Relaxed structures: GaSbSe

Hydrostatic pressure was applied to GaSbSe. The atoms and the lattice relaxed at each pressure.

GaSbSe (Cm), at 1 GPa, relaxed in r2SCAN+rVV10 (VASP):
{"group": "Cm", "cell": {"a": 15.265, "b": 3.882, "c": 6.248, "beta": 113.55}, "sites": [["Ga", "2a", 0.4907, 0, 0.4539], ["Ga", "2a", 0.4981, 0.5, 0.9976], ["Sb", "2a", 0.1774, 0.5, 0.5676], ["Sb", "2a", 0.1827, 0, 0.244], ["Se", "2a", 0.4002, 0.5, 0.2251], ["Se", "2a", 0.4234, 0, 0.7478]]}

GaSbSe (Cm), at 1 GPa, relaxed in rev-vdW-DF2 (VASP):
{"group": "Cm", "cell": {"a": 15.19, "b": 3.904, "c": 6.279, "beta": 113.75}, "sites": [["Ga", "2a", 0.0017, 0, 0.0026], ["Ga", "2a", 0.0095, 0.5, 0.5471], ["Sb", "2a", 0.3141, 0.5, 0.7535], ["Sb", "2a", 0.3197, 0, 0.4274], ["Se", "2a", 0.0796, 0.5, 0.255], ["Se", "2a", 0.1029, 0, 0.7785]]}

GaSbSe (Cm), at 2 GPa, relaxed in r2SCAN+rVV10 (VASP):
{"group": "Cm", "cell": {"a": 15.046, "b": 3.861, "c": 6.187, "beta": 113.62}, "sites": [["Ga", "2a", 0.4908, 0, 0.4541], ["Ga", "2a", 0.4977, 0.5, 0.9969], ["Sb", "2a", 0.1797, 0.5, 0.571], ["Sb", "2a", 0.1845, 0, 0.2429], ["Se", "2a", 0.3983, 0.5, 0.2244], ["Se", "2a", 0.4214, 0, 0.7466]]}

GaSbSe (Cm), at 2 GPa, relaxed in rev-vdW-DF2 (VASP):
{"group": "Cm", "cell": {"a": 14.966, "b": 3.88, "c": 6.211, "beta": 113.72}, "sites": [["Ga", "2a", 0.0016, 0, 0.003], ["Ga", "2a", 0.0097, 0.5, 0.5476], ["Sb", "2a", 0.3119, 0.5, 0.7542], ["Sb", "2a", 0.3177, 0, 0.4236], ["Se", "2a", 0.0815, 0.5, 0.2557], ["Se", "2a", 0.1051, 0, 0.7799]]}

GaSbSe (Cm), at 4 GPa, relaxed in r2SCAN+rVV10 (VASP):
{"group": "Cm", "cell": {"a": 14.734, "b": 3.823, "c": 6.078, "beta": 113.59}, "sites": [["Ga", "2a", 0.4904, 0, 0.4528], ["Ga", "2a", 0.4982, 0.5, 0.9964], ["Sb", "2a", 0.1823, 0.5, 0.5773], ["Sb", "2a", 0.1877, 0, 0.2422], ["Se", "2a", 0.3953, 0.5, 0.2218], ["Se", "2a", 0.4187, 0, 0.7456]]}

GaSbSe (Cm), at 4 GPa, relaxed in rev-vdW-DF2 (VASP):
{"group": "Cm", "cell": {"a": 14.657, "b": 3.837, "c": 6.084, "beta": 113.55}, "sites": [["Ga", "2a", 0.4902, 0, 0.4516], ["Ga", "2a", 0.4989, 0.5, 0.9961], ["Sb", "2a", 0.1849, 0.5, 0.583], ["Sb", "2a", 0.191, 0, 0.2436], ["Se", "2a", 0.392, 0.5, 0.2182], ["Se", "2a", 0.4155, 0, 0.7435]]}
